Relaxed structures: Ni2PAs

One point defect at a time was put into Ni2PAs: As-on-P antisite; Ni vacancy (next to 2 As, 2 Ni and 4 P); As vacancy. The perfect cell has 32 atoms. Its lattice was held, and the atoms relaxed.

A neutral As-on-P antisite in Ni2PAs (C2/m), 32-atom cell, relaxed in PBEsol:
32
Lattice="0 -6.9808 0 3.1686 -3.4904 -5.1588 8.3132 3.4904 5.2467" pbc="T T T"
Ni 3.169 -10.411 -5.137
Ni 3.169 -7.041 -5.137
As 3.849 -8.726 -3.596
As 3.728 -5.236 -3.627
Ni 1.681 -8.726 -2.625
As 5.15 -6.973 -1.462
As 5.15 -3.499 -1.462
P 1.955 -6.978 -1.155
P 1.955 -3.493 -1.155
Ni 3.466 -5.236 -1.136
P 7.656 -1.745 -1.128
Ni 9.251 -7.112 -1.042
As 7.737 -5.236 -1.048
Ni 9.251 -3.359 -1.042
Ni 3.464 -1.745 -0.989
Ni 5.683 -5.236 0.113
Ni 5.742 -1.745 0.085
P 3.691 -5.236 1.107
Ni 2.263 -3.427 1.062
Ni 8.031 -1.745 1.055
Ni 2.263 -0.063 1.062
P 9.499 -3.496 1.201
P 3.799 -1.745 1.213
P 9.499 0.005 1.201
Ni 7.985 -5.236 1.304
As 6.349 -3.501 1.604
As 6.349 0.011 1.604
Ni 4.141 -3.556 2.58
Ni 4.141 0.065 2.58
Ni 9.832 -1.745 2.664
As 7.671 -1.745 3.707
As 7.828 1.745 3.761

A neutral Ni vacancy (next to 2 As, 2 Ni and 4 P) in Ni2PAs (C2/m), 32-atom cell, relaxed in PBEsol:
{"group": "C2/m", "cell": {"a": 12.108, "b": 6.981, "c": 11.482, "beta": 121.12}, "sites": [["As", "4i", 0.1003, 0, 0.3631], ["As", "4i", 0.1017, 0.5, 0.378], ["As", "8j", 0.1018, 0.2481, 0.8633], ["Ni", "2c", 0, 0, 0.5], ["Ni", "4f", 0.25, 0.25, 0.5], ["Ni", "4g", 0, 0.2206, 0], ["Ni", "4i", 0.1257, 0.5, 0.7226], ["Ni", "4i", 0.1566, 0, 0.7514], ["Ni", "4i", 0.2494, 0.5, 0.9896], ["Ni", "8j", 0.1408, 0.2755, 0.2426], ["P", "4i", 0.1316, 0.5, 0.0963], ["P", "4i", 0.1539, 0, 0.1355], ["P", "8j", 0.143, 0.2446, 0.6145]]}

A neutral As vacancy in Ni2PAs (C2/m), 32-atom cell, relaxed in PBEsol:
31
Lattice="0 -6.9808 0 3.1686 -3.4904 -5.1588 8.3132 3.4904 5.2467" pbc="T T T"
Ni 3.226 -6.981 -5.083
Ni 3.127 -3.49 -5.071
As 3.857 -8.784 -3.507
As 3.857 -5.177 -3.507
Ni 7.288 -6.981 -2.543
As 5.144 -6.981 -1.458
P 1.834 -6.981 -1.214
Ni 9.223 -6.981 -1.123
Ni 3.403 -5.36 -1.053
P 7.618 -5.203 -1.138
P 2.052 -3.49 -1.104
P 7.618 -1.778 -1.138
Ni 3.403 -1.62 -1.053
Ni 9.189 -3.49 -0.945
Ni 5.747 -5.363 0.149
Ni 5.747 -1.618 0.149
Ni 2.297 0 0.949
P 3.757 -5.252 1.15
Ni 8.042 -5.124 1.06
Ni 2.275 -3.49 1.112
Ni 8.042 -1.857 1.06
P 3.757 -1.729 1.15
P 9.421 0 1.123
P 9.603 -3.49 1.26
As 6.257 -3.49 1.502
As 6.492 0 1.685
Ni 4.252 0 2.524
Ni 9.874 -1.658 2.632
Ni 9.874 1.658 2.632
As 7.733 -1.739 3.771
As 7.733 1.739 3.771
